Computed properties of Rb2Hg3Pb2S8 (P-1)

Rb2Hg3Pb2S8 was derived from Cs2Hg3Sn2S8 (P-1) by replacing Cs by Rb, then replacing Sn by Pb.

Method
The geometry is from r2SCAN (our DFT code, 500 eV cutoff) under symmetry constraints. Values from the hybrid HSE06 (our DFT code) and PBEsol (our DFT code) follow a separate relaxation.

Computing times, on virtual CPUs of a shared AMD EPYC server
Method | k-points | One run
r2SCAN (our DFT code) | 4×4×3 | 83 s on 2 CPUs
r2SCAN (VASP) | 4×4×3 | not given
PBEsol (our DFT code) | 4×4×3 | 98 s on 1 CPU
mBJ (VASP) | 4×4×3 | not given
MS0 (VASP) | 4×4×3 | not given
HSE06 (our DFT code) | 4×4×3 | 73 s on 6 CPUs
DSH (our DFT code) | 2×2×2 | 2.2 min on 1 CPU
One run is the wall time to compute the 15-atom cell from scratch, at fixed geometry with those k-points, plus any analysis of its bands, orbitals and charges, which differs between methods. One run of DSH (our DFT code) leaves out the run for its permittivity.

Spin-orbit coupling is left out of the properties listed below, though the crystal holds Hg and Pb. The formation energy's elemental references include the S8 molecule.

Properties
Band gap (eV): r2SCAN gives 1.21, HSE06 gives 1.95, PBEsol gives 0.81
Formation energy (eV/atom): r2SCAN gives −0.503, HSE06 gives −0.438, PBEsol gives −0.387
Volume per atom (Å³): r2SCAN gives 29.77, HSE06 gives 31.43, PBEsol gives 28.29
Bulk modulus (GPa): PBEsol gives 19
Harmonic-mean electron mass (m_e): r2SCAN gives 0.489, PBEsol gives 0.470
Harmonic-mean hole mass (m_e): r2SCAN gives 1.19, PBEsol gives 0.92

In r2SCAN the gap is indirect; the valence edge is mainly S p.

Stability
At 0 K, PBEsol finds a vibration that is very soft or unstable.

Structure
The crystal is triclinic (P-1). Its primitive cell in fractional coordinates:
a, b, c = 6.939, 8.018, 9.133 Å; α, β, γ = 108.08°, 93.07°, 109.99°
S 0.0082 0.7014 0.9791
S 0.9918 0.2986 0.0209
S 0.1458 0.6385 0.413
S 0.8542 0.3615 0.587
S 0.2428 0.1459 0.3803
S 0.7572 0.8541 0.6197
S 0.4072 0.173 0.8483
S 0.5928 0.827 0.1517
Pb 0.255 0.8273 0.2381
Pb 0.745 0.1727 0.7619
Rb 0.3789 0.5456 0.746
Rb 0.6211 0.4544 0.254
Hg 0 0 0
Hg 0.1466 0.9179 0.6307
Hg 0.8534 0.0821 0.3693